Relaxed structures: Si15Sb

A second Sb atom was put on Si sites at different distances from the first, in Sb-doped Si. All runs used one cell of 16 atoms, in which the atoms and the lattice relaxed.

Si15Sb (F-43m), relaxed in r2SCAN (VASP):
{"group": "F-43m", "cell": {"a": 10.989}, "sites": [["Sb", "4a", 0, 0, 0], ["Si", "4b", 0, 0, 0.5], ["Si", "16e", 0.1241, 0.1241, 0.3759], ["Si", "16e", 0.1341, 0.1341, 0.8659], ["Si", "24g", 0.0024, 0.25, 0.25]]}

Si15Sb (F-43m), relaxed in PBEsol (VASP):
{"group": "F-43m", "cell": {"a": 10.975}, "sites": [["Sb", "4a", 0, 0, 0], ["Si", "4b", 0, 0, 0.5], ["Si", "16e", 0.124, 0.124, 0.376], ["Si", "16e", 0.1343, 0.1343, 0.8657], ["Si", "24g", 0.0028, 0.25, 0.25]]}

Si15Sb (F-43m), relaxed in LDA (GPAW):
{"group": "F-43m", "cell": {"a": 10.912}, "sites": [["Sb", "4a", 0, 0, 0], ["Si", "4b", 0, 0, 0.5], ["Si", "16e", 0.1241, 0.1241, 0.3759], ["Si", "16e", 0.134, 0.134, 0.866], ["Si", "24g", 0.0028, 0.25, 0.25]]}

Si7Sb (R3m), close pair, relaxed in r2SCAN (VASP):
{"group": "R3m", "cell": {"a": 7.883, "c": 19.12}, "sites": [["Sb", "3a", 0, 0, 0.1361], ["Sb", "3a", 0, 0, 0.9903], ["Si", "3a", 0, 0, 0.5003], ["Si", "3a", 0, 0, 0.6245], ["Si", "9b", 0.0041, 0.502, 0.1247], ["Si", "9b", 0.0304, 0.5152, 0.5024], ["Si", "9b", 0.1687, 0.3374, 0.3333], ["Si", "9b", 0.1814, 0.3628, 0.9559]]}

Si7Sb (R3m), close pair, relaxed in PBEsol (VASP):
{"group": "R3m", "cell": {"a": 7.857, "c": 19.131}, "sites": [["Sb", "3a", 0, 0, 0.1362], ["Sb", "3a", 0, 0, 0.9906], ["Si", "3a", 0, 0, 0.5006], ["Si", "3a", 0, 0, 0.6242], ["Si", "9b", 0.0054, 0.5027, 0.1244], ["Si", "9b", 0.0317, 0.5159, 0.5025], ["Si", "9b", 0.1693, 0.3385, 0.3335], ["Si", "9b", 0.1818, 0.3637, 0.9558]]}

Si7Sb (started in R3m), close pair, relaxed in LDA (GPAW):
{"group": "R-3m", "cell": {"a": 7.808, "c": 19.02}, "sites": [["Sb", "6c", 0, 0, 0.0725], ["Si", "6c", 0, 0, 0.4382], ["Si", "18h", 0.0053, 0.5027, 0.0622], ["Si", "18h", 0.0297, 0.5149, 0.4399]]}

Si7Sb (Amm2), middle pair, relaxed in r2SCAN (VASP):
{"group": "Amm2", "cell": {"a": 3.902, "b": 7.867, "c": 11.183}, "sites": [["Sb", "2a", 0, 0, 0.0034], ["Si", "2a", 0, 0, 0.4979], ["Si", "2b", 0.5, 0, 0.3759], ["Si", "2b", 0.5, 0, 0.8558], ["Si", "4d", 0, 0.2282, 0.6336], ["Si", "4e", 0.5, 0.2459, 0.2499]]}

Si7Sb (Amm2), middle pair, relaxed in PBEsol (VASP):
{"group": "Amm2", "cell": {"a": 3.894, "b": 7.859, "c": 11.164}, "sites": [["Sb", "2a", 0, 0, 0.0043], ["Si", "2a", 0, 0, 0.497], ["Si", "2b", 0.5, 0, 0.3755], ["Si", "2b", 0.5, 0, 0.8558], ["Si", "4d", 0, 0.227, 0.6337], ["Si", "4e", 0.5, 0.2451, 0.25]]}

Si7Sb (Amm2), middle pair, relaxed in LDA (GPAW):
{"group": "Amm2", "cell": {"a": 3.87, "b": 7.809, "c": 11.09}, "sites": [["Sb", "2a", 0, 0, 0.004], ["Si", "2a", 0, 0, 0.4972], ["Si", "2b", 0.5, 0, 0.3757], ["Si", "2b", 0.5, 0, 0.8563], ["Si", "4d", 0, 0.228, 0.6334], ["Si", "4e", 0.5, 0.245, 0.25]]}

Si7Sb (R-3m), far pair, relaxed in r2SCAN (VASP):
{"group": "R-3m", "cell": {"a": 7.861, "c": 19.281}, "sites": [["Sb", "6c", 0, 0, 0.3113], ["Si", "6c", 0, 0, 0.1775], ["Si", "18h", 0.0007, 0.5003, 0.1867], ["Si", "18h", 0.0222, 0.5111, 0.6914]]}

Si7Sb (R-3m), far pair, relaxed in PBEsol (VASP):
{"group": "R-3m", "cell": {"a": 7.848, "c": 19.252}, "sites": [["Sb", "6c", 0, 0, 0.1891], ["Si", "6c", 0, 0, 0.3231], ["Si", "18h", 0.0014, 0.5007, 0.6865], ["Si", "18h", 0.0218, 0.5109, 0.1916]]}

Si7Sb (R-3m), far pair, relaxed in LDA (GPAW):
{"group": "R-3m", "cell": {"a": 7.798, "c": 19.129}, "sites": [["Sb", "6c", 0, 0, 0.189], ["Si", "6c", 0, 0, 0.3227], ["Si", "18h", 0.0013, 0.5007, 0.6865], ["Si", "18h", 0.021, 0.5105, 0.1915]]}
